Relaxed structures: Mo3ReS8

Hydrostatic pressure was applied to Mo3ReS8. The atoms and the lattice relaxed at each pressure.

Mo3ReS8 (P-6m2), at 0.5 GPa, relaxed in PBE+D3(BJ) (GPAW):
{"group": "P-6m2", "cell": {"a": 3.14, "c": 23.827}, "sites": [["Mo", "1a", 0, 0, 0], ["Mo", "2h", "1/3", "2/3", 0.2514], ["Re", "1b", 0, 0, 0.5], ["S", "2g", 0, 0, 0.1856], ["S", "2g", 0, 0, 0.3173], ["S", "2h", "1/3", "2/3", 0.0658], ["S", "2h", "1/3", "2/3", 0.4343]]}

Mo3ReS8 (P-6m2), at 1 GPa, relaxed in PBE+D3(BJ) (GPAW):
{"group": "P-6m2", "cell": {"a": 3.134, "c": 23.702}, "sites": [["Mo", "1a", 0, 0, 0], ["Mo", "2h", "1/3", "2/3", 0.2513], ["Re", "1b", 0, 0, 0.5], ["S", "2g", 0, 0, 0.1851], ["S", "2g", 0, 0, 0.3176], ["S", "2h", "1/3", "2/3", 0.0662], ["S", "2h", "1/3", "2/3", 0.4339]]}

Mo3ReS8 (P-6m2), at 2 GPa, relaxed in PBE+D3(BJ) (GPAW):
{"group": "P-6m2", "cell": {"a": 3.124, "c": 23.487}, "sites": [["Mo", "1a", 0, 0, 0], ["Mo", "2h", "1/3", "2/3", 0.2512], ["Re", "1b", 0, 0, 0.5], ["S", "2g", 0, 0, 0.1843], ["S", "2g", 0, 0, 0.3182], ["S", "2h", "1/3", "2/3", 0.0668], ["S", "2h", "1/3", "2/3", 0.4331]]}
